Relaxed structures: TaWS4

Superlattices of TaWS4 and TaWSe4 were built with (0001) interfaces. Each has n planes of S and then n of Se, and n was varied. Each stands free: its atoms and lattice relaxed, so the two kinds of layer share one in-plane lattice. The two pure crystals are given unstrained, in the same structure.

TaWSe2S2 (P-6m2), 2 + 2 superlattice, relaxed in PBE+D3(BJ) (GPAW):
{"group": "P-6m2", "cell": {"a": 3.289, "c": 12.324}, "sites": [["S", "2h", "1/3", "2/3", 0.1276], ["Se", "2g", 0, 0, 0.3637], ["Ta", "1a", 0, 0, 0], ["W", "1d", "1/3", "2/3", 0.5]]}

TaWSe2S2 (P-6m2), 2 + 2 superlattice, relaxed in r2SCAN+rVV10 (VASP):
{"group": "P-6m2", "cell": {"a": 3.313, "c": 12.68}, "sites": [["S", "2h", "1/3", "2/3", 0.1229], ["Se", "2g", 0, 0, 0.3693], ["Ta", "1a", 0, 0, 0], ["W", "1d", "1/3", "2/3", 0.5]]}

TaWSe2S2 (P3m1), 4 + 4 superlattice, relaxed in PBE+D3(BJ) (GPAW):
{"group": "P3m1", "cell": {"a": 3.286, "c": 24.726}, "sites": [["S", "1a", 0, 0, 0.6924], ["S", "1a", 0, 0, 0.816], ["S", "1b", "1/3", "2/3", 0.06], ["S", "1b", "1/3", "2/3", 0.9328], ["Se", "1a", 0, 0, 0.1779], ["Se", "1a", 0, 0, 0.3139], ["Se", "1b", "1/3", "2/3", 0.4335], ["Se", "1b", "1/3", "2/3", 0.5735], ["Ta", "1a", 0, 0, 0.5034], ["Ta", "1a", 0, 0, 0.9964], ["W", "1b", "1/3", "2/3", 0.246], ["W", "1b", "1/3", "2/3", 0.7541]]}
